Relaxed structures: VMo2NbS8

One point defect at a time was put into VMo2NbS8: S-on-Mo antisite (site 1 of 2); S-on-Mo antisite (site 2 of 2); H interstitial. The perfect cell has 24 atoms. Its lattice was held, and the atoms relaxed.

VMo2NbS8 (Cm), relaxed in r2SCAN+D3(BJ):
{"group": "Cm", "cell": {"a": 24.789, "b": 3.215, "c": 5.583, "beta": 103.01}, "sites": [["Mo", "2a", 0.1251, 0.5, 0.9621], ["Mo", "2a", 0.3749, 0, 0.0394], ["Nb", "2a", 0.125, 0, 0.4546], ["S", "2a", 0.0598, 0.5, 0.2223], ["S", "2a", 0.0614, 0, 0.7335], ["S", "2a", 0.1889, 0, 0.8608], ["S", "2a", 0.1901, 0.5, 0.3531], ["S", "2a", 0.313, 0.5, 0.1517], ["S", "2a", 0.3139, 0, 0.64], ["S", "2a", 0.4361, 0, 0.7623], ["S", "2a", 0.4368, 0.5, 0.2758], ["V", "2a", 0.375, 0.5, 0.5444]]}

VMo2NbS8 (Cm), relaxed in r2SCAN+rVV10:
{"group": "Cm", "cell": {"a": 24.95, "b": 3.221, "c": 5.593, "beta": 102.94}, "sites": [["Mo", "2a", 0.1251, 0.5, 0.9621], ["Mo", "2a", 0.3749, 0, 0.0394], ["Nb", "2a", 0.125, 0, 0.4544], ["S", "2a", 0.0602, 0.5, 0.2226], ["S", "2a", 0.0618, 0, 0.7338], ["S", "2a", 0.1885, 0, 0.8604], ["S", "2a", 0.1898, 0.5, 0.3527], ["S", "2a", 0.3133, 0.5, 0.152], ["S", "2a", 0.3143, 0, 0.6405], ["S", "2a", 0.4357, 0, 0.7621], ["S", "2a", 0.4365, 0.5, 0.2754], ["V", "2a", 0.375, 0.5, 0.5445]]}

A neutral S-on-Mo antisite (site 1 of 2) in VMo2NbS8 (Cm), 24-atom cell, relaxed in r2SCAN+D3(BJ):
24
Lattice="0 6.4303 0 1.1295 3.2152 -5.468 -11.2616 -1.6076 -5.1784" pbc="T T T"
S -8.908 3.221 -9.465
S -8.894 6.434 -9.459
Nb -7.55 1.622 -8.229
Nb -7.55 4.819 -8.23
S -3.076 4.811 -7.301
S -3.086 7.976 -7.324
S -9.442 1.611 -6.669
S -9.445 4.831 -6.673
S -6.43 1.608 -6.048
S -6.426 4.832 -6.05
S -1.908 2.193 -5.598
Mo -8.124 0.002 -5.453
Mo -8.119 3.223 -5.463
Mo -2.02 4.739 -5.082
S -3.718 6.27 -4.45
S -3.757 3.199 -4.415
S -0.753 6.273 -3.881
S -0.702 3.183 -3.778
S -6.944 0.006 -3.359
S -6.955 3.218 -3.357
V -2.568 3.212 -2.473
V -2.598 6.362 -2.461
S -1.286 4.79 -1.289
S -1.325 1.591 -1.249

A neutral S-on-Mo antisite (site 1 of 2) in VMo2NbS8 (Cm), 24-atom cell, relaxed in rVV10:
24
Lattice="0 6.5197 0 1.1447 3.2599 -5.5411 -11.3549 -1.6299 -5.2358" pbc="T T T"
S -8.981 3.264 -9.578
S -8.975 6.523 -9.572
Nb -7.608 1.639 -8.323
Nb -7.61 4.889 -8.324
S -3.105 4.87 -7.404
S -3.117 8.088 -7.438
S -9.533 4.896 -6.751
S -9.528 1.634 -6.746
S -6.467 1.631 -6.116
S -6.464 4.896 -6.119
S -1.921 2.213 -5.688
Mo -8.188 0.001 -5.519
Mo -8.185 3.266 -5.522
Mo -2.041 4.799 -5.158
S -3.819 3.256 -4.461
S -3.74 6.36 -4.523
S -0.757 6.371 -3.928
S -0.682 3.258 -3.81
S -6.997 0.006 -3.391
S -7.005 3.261 -3.387
V -2.588 3.249 -2.51
V -2.605 6.452 -2.488
S -1.324 1.61 -1.262
S -1.283 4.842 -1.304

A neutral S-on-Mo antisite (site 1 of 2) in VMo2NbS8 (Cm), 24-atom cell, relaxed in r2SCAN+rVV10:
24
Lattice="0 6.4411 0 1.1313 3.2205 -5.477 -11.3407 -1.6103 -5.1997" pbc="T T T"
S -8.977 3.224 -9.493
S -8.946 6.444 -9.487
Nb -7.606 1.635 -8.256
Nb -7.608 4.814 -8.258
S -3.096 4.823 -7.304
S -3.112 7.977 -7.327
S -9.502 1.608 -6.692
S -9.504 4.843 -6.697
S -6.487 1.605 -6.07
S -6.483 4.844 -6.073
S -1.932 2.191 -5.611
Mo -8.185 0.001 -5.466
Mo -8.176 3.228 -5.493
Mo -2.013 4.743 -5.083
S -3.786 3.242 -4.426
S -3.73 6.309 -4.435
S -0.762 6.272 -3.916
S -0.719 3.16 -3.774
S -6.993 0.005 -3.374
S -7.019 3.223 -3.378
V -2.586 3.217 -2.48
V -2.644 6.37 -2.47
S -1.341 1.59 -1.257
S -1.306 4.807 -1.301

A neutral S-on-Mo antisite (site 2 of 2) in VMo2NbS8 (Cm), 24-atom cell, relaxed in r2SCAN+D3(BJ):
24
Lattice="0 6.4303 0 1.1295 3.2152 -5.468 -11.2616 -1.6076 -5.1784" pbc="T T T"
S -8.889 3.213 -9.467
S -9.026 6.429 -9.283
S -5.789 6.429 -8.622
Nb -7.566 1.542 -8.172
Nb -7.566 4.885 -8.172
S -3.071 4.821 -7.329
S -3.074 8.04 -7.328
S -9.473 1.574 -6.603
S -9.474 4.858 -6.605
S -7.96 3.217 -6.186
S -6.416 1.567 -5.984
S -6.415 4.865 -5.985
Mo -8.116 0 -5.485
Mo -2.01 4.822 -5.181
Mo -2.013 8.04 -5.179
S -3.671 3.217 -4.523
S -3.676 6.429 -4.532
S -0.744 3.218 -3.924
S -0.747 6.429 -3.925
S -6.966 -0.002 -3.367
V -2.581 3.217 -2.421
V -2.583 6.43 -2.423
S -1.311 1.607 -1.266
S -1.319 4.824 -1.262

A neutral S-on-Mo antisite (site 2 of 2) in VMo2NbS8 (Cm), 24-atom cell, relaxed in rVV10:
24
Lattice="0 6.5197 0 1.1447 3.2599 -5.5411 -11.3549 -1.6299 -5.2358" pbc="T T T"
S -8.968 3.259 -9.575
S -9.096 6.518 -9.396
S -5.831 6.518 -8.729
Nb -7.625 1.566 -8.265
Nb -7.625 4.95 -8.265
S -3.099 4.889 -7.428
S -3.102 8.153 -7.427
S -9.57 1.578 -6.685
S -9.57 4.939 -6.685
S -8.02 3.258 -6.255
S -6.444 1.571 -6.054
S -6.444 4.946 -6.053
Mo -8.184 -0.001 -5.54
Mo -2.024 4.89 -5.249
Mo -2.027 8.153 -5.248
S -3.711 3.263 -4.586
S -3.714 6.519 -4.593
S -0.736 3.263 -3.978
S -0.739 6.519 -3.979
S -7.016 -0.001 -3.394
V -2.6 3.263 -2.458
V -2.601 6.519 -2.459
S -1.313 1.63 -1.282
S -1.32 4.892 -1.279

A neutral S-on-Mo antisite (site 2 of 2) in VMo2NbS8 (Cm), 24-atom cell, relaxed in r2SCAN+rVV10:
24
Lattice="0 6.4411 0 1.1313 3.2205 -5.477 -11.3407 -1.6103 -5.1997" pbc="T T T"
S -8.947 3.218 -9.493
S -9.085 6.439 -9.309
S -5.845 6.439 -8.648
Nb -7.624 1.543 -8.196
Nb -7.623 4.893 -8.196
S -3.091 4.829 -7.342
S -3.094 8.054 -7.341
S -9.534 1.575 -6.626
S -9.534 4.868 -6.628
S -8.019 3.221 -6.208
S -6.472 1.568 -6.005
S -6.47 4.875 -6.007
Mo -8.174 0 -5.506
Mo -2.029 4.83 -5.191
Mo -2.032 8.053 -5.189
S -3.692 3.223 -4.533
S -3.696 6.44 -4.541
S -0.762 3.223 -3.932
S -0.765 6.44 -3.934
S -7.024 -0.002 -3.385
V -2.601 3.222 -2.426
V -2.603 6.441 -2.427
S -1.33 1.61 -1.269
S -1.338 4.833 -1.266

A neutral H interstitial in VMo2NbS8 (Cm), 24-atom cell, relaxed in r2SCAN+D3(BJ):
25
Lattice="0 6.4303 0 1.1295 3.2152 -5.468 -11.2616 -1.6076 -5.1784" pbc="T T T"
S -8.901 3.279 -9.522
S -8.897 6.494 -9.518
Nb -7.54 1.666 -8.266
Nb -7.54 4.893 -8.266
S -3.068 4.887 -7.368
S -3.068 8.103 -7.367
H -7.743 3.279 -7.286
S -9.457 1.641 -6.701
S -9.457 4.918 -6.701
S -6.394 1.641 -6.07
S -6.394 4.917 -6.07
Mo -8.11 0.064 -5.495
Mo -8.107 3.279 -5.513
Mo -2.008 4.887 -5.219
Mo -2.007 8.102 -5.219
S -3.668 3.279 -4.571
S -3.667 6.495 -4.568
S -0.74 3.28 -3.963
S -0.74 6.494 -3.962
S -6.925 0.064 -3.41
S -6.93 3.279 -3.407
V -2.578 3.28 -2.46
V -2.576 6.495 -2.459
S -1.311 1.673 -1.303
S -1.31 4.887 -1.304

A neutral H interstitial in VMo2NbS8 (Cm), 24-atom cell, relaxed in rVV10:
25
Lattice="0 6.5197 0 1.1447 3.2599 -5.5411 -11.3549 -1.6299 -5.2358" pbc="T T T"
S -8.98 3.325 -9.642
S -8.972 6.585 -9.634
Nb -7.598 1.69 -8.368
Nb -7.597 4.96 -8.368
S -3.098 4.954 -7.462
S -3.097 8.215 -7.462
H -7.803 3.325 -7.377
S -9.545 1.662 -6.783
S -9.545 4.988 -6.783
S -6.432 1.662 -6.142
S -6.432 4.988 -6.142
Mo -8.175 0.065 -5.56
Mo -8.172 3.325 -5.579
Mo -2.021 4.955 -5.283
Mo -2.019 8.215 -5.283
S -3.707 3.325 -4.63
S -3.706 6.586 -4.627
S -0.732 3.326 -4.012
S -0.731 6.584 -4.011
S -6.97 0.065 -3.446
S -6.98 3.325 -3.442
V -2.598 3.325 -2.493
V -2.596 6.585 -2.492
S -1.313 1.696 -1.316
S -1.311 4.955 -1.317

A neutral H interstitial in VMo2NbS8 (Cm), 24-atom cell, relaxed in r2SCAN+rVV10:
25
Lattice="0 6.4411 0 1.1313 3.2205 -5.477 -11.3407 -1.6103 -5.1997" pbc="T T T"
S -8.962 3.285 -9.547
S -8.958 6.505 -9.543
Nb -7.6 1.669 -8.29
Nb -7.599 4.901 -8.29
S -3.087 4.895 -7.383
S -3.086 8.116 -7.382
H -7.801 3.285 -7.307
S -9.519 1.643 -6.721
S -9.519 4.926 -6.721
S -6.453 1.643 -6.089
S -6.453 4.926 -6.089
Mo -8.17 0.064 -5.513
Mo -8.167 3.285 -5.531
Mo -2.024 4.896 -5.231
Mo -2.023 8.116 -5.231
S -3.687 3.285 -4.582
S -3.686 6.506 -4.579
S -0.755 3.286 -3.973
S -0.755 6.505 -3.973
S -6.984 0.064 -3.426
S -6.989 3.285 -3.422
V -2.595 3.285 -2.467
V -2.594 6.506 -2.466
S -1.327 1.676 -1.308
S -1.326 4.895 -1.309
